Relaxed structures: TiMo3

Films of TiMo3 with (110) faces were cut to different thicknesses. Each has the bulk's composition, and bare surfaces. The in-plane lattice was held at the bulk's, and all atoms relaxed.

The (110) surface of TiMo3 (Fm-3m), 4.4 Å film, relaxed in r2SCAN:
8
Lattice="4.448 0 0 0 6.2904 0 0 0 15.2075" pbc="T T F"
Ti 2.224 3.145 6.409
Mo 0 1.497 6.556
Mo 0 4.793 6.556
Mo 2.224 0 6.754
Mo 0 3.145 8.453
Mo 2.224 1.648 8.652
Mo 2.224 4.643 8.652
Ti 0 0 8.799

The (110) surface of TiMo3 (Fm-3m), 4.4 Å film, relaxed in PBEsol:
8
Lattice="4.415 0 0 0 6.2438 0 0 0 15.2075" pbc="T T F"
Ti 2.208 3.122 6.424
Mo 0 1.482 6.569
Mo 0 4.762 6.569
Mo 2.208 0 6.745
Mo 0 3.122 8.463
Mo 2.208 1.64 8.639
Mo 2.208 4.604 8.639
Ti 0 0 8.783

The (110) surface of TiMo3 (Fm-3m), 4.4 Å film, relaxed in r2SCAN+SOC:
8
Lattice="4.4493 0 0 0 6.2922 0 0 0 15.2075" pbc="T T F"
Ti 2.225 3.146 6.411
Mo 0 1.498 6.557
Mo 0 4.794 6.557
Mo 2.225 0 6.753
Mo 0 3.146 8.455
Mo 2.225 1.648 8.651
Mo 2.225 4.644 8.651
Ti 0 0 8.797

The (110) surface of TiMo3 (Fm-3m), 6.6 Å film, relaxed in r2SCAN:
12
Lattice="4.448 0 0 0 6.2904 0 0 0 17.415" pbc="T T F"
Ti 2.224 3.145 6.449
Mo 0 1.543 6.517
Mo 0 4.747 6.517
Mo 2.224 0 6.626
Ti 0 0 8.708
Mo 2.224 1.593 8.708
Mo 0 3.145 8.708
Mo 2.224 4.698 8.708
Mo 2.224 0 10.789
Mo 0 1.543 10.899
Mo 0 4.747 10.899
Ti 2.224 3.145 10.966

The (110) surface of TiMo3 (Fm-3m), 6.6 Å film, relaxed in PBEsol:
12
Lattice="4.415 0 0 0 6.2438 0 0 0 17.415" pbc="T T F"
Mo 0 1.531 6.537
Ti 2.208 3.122 6.463
Mo 0 4.713 6.537
Mo 2.208 0 6.633
Ti 0 0 8.708
Mo 2.208 1.583 8.708
Mo 0 3.122 8.708
Mo 2.208 4.66 8.708
Mo 2.208 0 10.782
Mo 0 1.531 10.878
Mo 0 4.713 10.878
Ti 2.208 3.122 10.952

The (110) surface of TiMo3 (Fm-3m), 6.6 Å film, relaxed in r2SCAN+SOC:
12
Lattice="4.4493 0 0 0 6.2922 0 0 0 17.415" pbc="T T F"
Ti 2.225 3.146 6.45
Mo 0 1.544 6.517
Mo 0 4.748 6.517
Mo 2.225 0 6.626
Ti 0 0 8.708
Mo 2.225 1.593 8.708
Mo 0 3.146 8.708
Mo 2.225 4.699 8.708
Mo 2.225 0 10.789
Mo 0 1.544 10.898
Mo 0 4.748 10.898
Ti 2.225 3.146 10.965

The (110) surface of TiMo3 (Fm-3m), 8.8 Å film, relaxed in r2SCAN:
16
Lattice="4.448 0 0 0 6.2904 0 0 0 19.6226" pbc="T T F"
Mo 0 1.559 6.508
Ti 2.224 3.145 6.463
Mo 0 4.731 6.508
Mo 2.224 0 6.654
Mo 0 3.145 8.646
Ti 0 0 8.719
Mo 2.224 1.58 8.692
Mo 2.224 4.71 8.692
Mo 0 1.565 10.93
Ti 2.224 3.145 10.903
Mo 0 4.725 10.93
Mo 2.224 0 10.976
Mo 0 3.145 12.969
Mo 2.224 1.586 13.115
Mo 2.224 4.704 13.115
Ti 0 0 13.16

The (110) surface of TiMo3 (Fm-3m), 8.8 Å film, relaxed in PBEsol:
16
Lattice="4.415 0 0 0 6.2438 0 0 0 19.6226" pbc="T T F"
Mo 0 1.545 6.541
Ti 2.208 3.122 6.484
Mo 0 4.699 6.541
Mo 2.208 0 6.663
Ti 0 0 8.724
Mo 2.208 1.569 8.701
Mo 0 3.122 8.661
Mo 2.208 4.675 8.701
Mo 0 1.553 10.922
Ti 2.208 3.122 10.899
Mo 0 4.691 10.922
Mo 2.208 0 10.961
Mo 0 3.122 12.959
Ti 0 0 13.139
Mo 2.208 1.577 13.081
Mo 2.208 4.667 13.081

The (110) surface of TiMo3 (Fm-3m), 8.8 Å film, relaxed in r2SCAN+SOC:
16
Lattice="4.4493 0 0 0 6.2922 0 0 0 19.6226" pbc="T T F"
Mo 0 1.56 6.51
Ti 2.225 3.146 6.462
Mo 0 4.732 6.51
Mo 2.225 0 6.652
Mo 0 3.146 8.648
Ti 0 0 8.719
Mo 2.225 1.58 8.692
Mo 2.225 4.712 8.692
Mo 0 1.566 10.93
Ti 2.225 3.146 10.904
Mo 0 4.726 10.93
Mo 2.225 0 10.975
Mo 0 3.146 12.971
Mo 2.225 1.586 13.113
Mo 2.225 4.706 13.113
Ti 0 0 13.161

The (110) surface of TiMo3 (Fm-3m), 11.0 Å film, relaxed in r2SCAN:
20
Lattice="4.448 0 0 0 6.2904 0 0 0 21.8301" pbc="T T F"
Mo 0 1.558 6.501
Ti 2.224 3.145 6.453
Mo 0 4.732 6.501
Mo 2.224 0 6.631
Ti 0 0 8.705
Mo 2.224 1.58 8.679
Mo 0 3.145 8.67
Mo 2.224 4.71 8.679
Mo 2.224 0 10.915
Mo 0 1.573 10.915
Ti 2.224 3.145 10.915
Mo 0 4.717 10.915
Ti 0 0 13.125
Mo 2.224 1.58 13.151
Mo 0 3.145 13.16
Mo 2.224 4.71 13.151
Mo 2.224 0 15.199
Mo 0 1.558 15.329
Mo 0 4.732 15.329
Ti 2.224 3.145 15.377

The (110) surface of TiMo3 (Fm-3m), 11.0 Å film, relaxed in PBEsol:
20
Lattice="4.415 0 0 0 6.2438 0 0 0 21.8301" pbc="T T F"
Mo 0 1.546 6.541
Ti 2.208 3.122 6.48
Mo 0 4.698 6.541
Mo 2.208 0 6.652
Ti 0 0 8.718
Mo 2.208 1.57 8.696
Mo 0 3.122 8.688
Mo 2.208 4.674 8.696
Mo 2.208 0 10.915
Mo 0 1.562 10.915
Ti 2.208 3.122 10.915
Mo 0 4.682 10.915
Ti 0 0 13.112
Mo 2.208 1.57 13.134
Mo 0 3.122 13.142
Mo 2.208 4.674 13.134
Mo 2.208 0 15.178
Mo 0 1.546 15.289
Mo 0 4.698 15.289
Ti 2.208 3.122 15.35

The (110) surface of TiMo3 (Fm-3m), 11.0 Å film, relaxed in r2SCAN+SOC:
20
Lattice="4.4493 0 0 0 6.2922 0 0 0 21.8301" pbc="T T F"
Mo 0 1.559 6.503
Ti 2.225 3.146 6.452
Mo 0 4.733 6.503
Mo 2.225 0 6.631
Ti 0 0 8.704
Mo 2.225 1.581 8.679
Mo 0 3.146 8.671
Mo 2.225 4.712 8.679
Mo 2.225 0 10.915
Mo 0 1.574 10.915
Ti 2.225 3.146 10.915
Mo 0 4.718 10.915
Ti 0 0 13.126
Mo 2.225 1.581 13.151
Mo 0 3.146 13.159
Mo 2.225 4.712 13.151
Mo 2.225 0 15.199
Mo 0 1.559 15.327
Mo 0 4.733 15.327
Ti 2.225 3.146 15.378
